Relaxed structures: Si3N4

Biaxial strain was applied to Si3N4 in the (001) plane. Positive strain is tensile. The atoms and the rest of the lattice relaxed, so that the only stress is the imposed one.

Si3N4 (I-43d), +1% biaxial strain in the (001) plane, relaxed in PBE (VASP):
{"group": "I-42d", "cell": {"a": 6.553, "c": 6.422}, "sites": [["N", "16e", 0.0325, 0.7184, 0.406], ["Si", "4a", 0, 0, 0], ["Si", "8d", 0.126, 0.25, 0.625]]}

Si3N4 (I-43d), +2% biaxial strain in the (001) plane, relaxed in PBE (VASP):
{"group": "I-42d", "cell": {"a": 6.618, "c": 6.358}, "sites": [["N", "16e", 0.0335, 0.7184, 0.4056], ["Si", "4a", 0, 0, 0], ["Si", "8d", 0.1268, 0.25, 0.625]]}

Si3N4 (I-43d), +3% biaxial strain in the (001) plane, relaxed in PBE (VASP):
{"group": "I-42d", "cell": {"a": 6.683, "c": 6.296}, "sites": [["N", "16e", 0.0344, 0.7183, 0.405], ["Si", "4a", 0, 0, 0], ["Si", "8d", 0.1276, 0.25, 0.625]]}

Si3N4 (I-43d), +3% biaxial strain in the (001) plane, other dimensions held, relaxed in PBE (VASP):
{"group": "I-42d", "cell": {"a": 6.683, "c": 6.488}, "sites": [["N", "16e", 0.0343, 0.7169, 0.4073], ["Si", "4a", 0, 0, 0], ["Si", "8d", 0.1263, 0.25, 0.625]]}
